Relaxed structures: AlCu

In AlCu, every Cu atom was replaced by Ni, Rh or Ag. Each began in the structure of AlCu, and the atoms and the lattice relaxed within its symmetry.

AlNi (C2/m), relaxed in PBE (GPAW):
{"group": "C2/m", "cell": {"a": 8.794, "b": 2.868, "c": 4.098, "beta": 107.08}, "sites": [["Al", "4i", 0.1165, 0, 0.3177], ["Ni", "4i", 0.1225, 0.5, 0.8221]]}

AlRh (C2/m), relaxed in PBE (GPAW):
{"group": "C2/m", "cell": {"a": 9.242, "b": 2.914, "c": 4.327, "beta": 104.69}, "sites": [["Al", "4i", 0.1188, 0, 0.3057], ["Rh", "4i", 0.1195, 0.5, 0.8021]]}

AlAg (C2/m), relaxed in PBE (GPAW):
{"group": "C2/m", "cell": {"a": 9.734, "b": 2.941, "c": 4.787, "beta": 97.25}, "sites": [["Ag", "4i", 0.124, 0.5, 0.8607], ["Al", "4i", 0.1262, 0, 0.3649]]}

AlNi (C2/m), held on the lattice of AlCu, relaxed in PBE (GPAW):
{"group": "C2/m", "cell": {"a": 8.808, "b": 2.961, "c": 4.336, "beta": 103.22}, "sites": [["Al", "4i", 0.1162, 0, 0.3111], ["Ni", "4i", 0.1199, 0.5, 0.821]]}
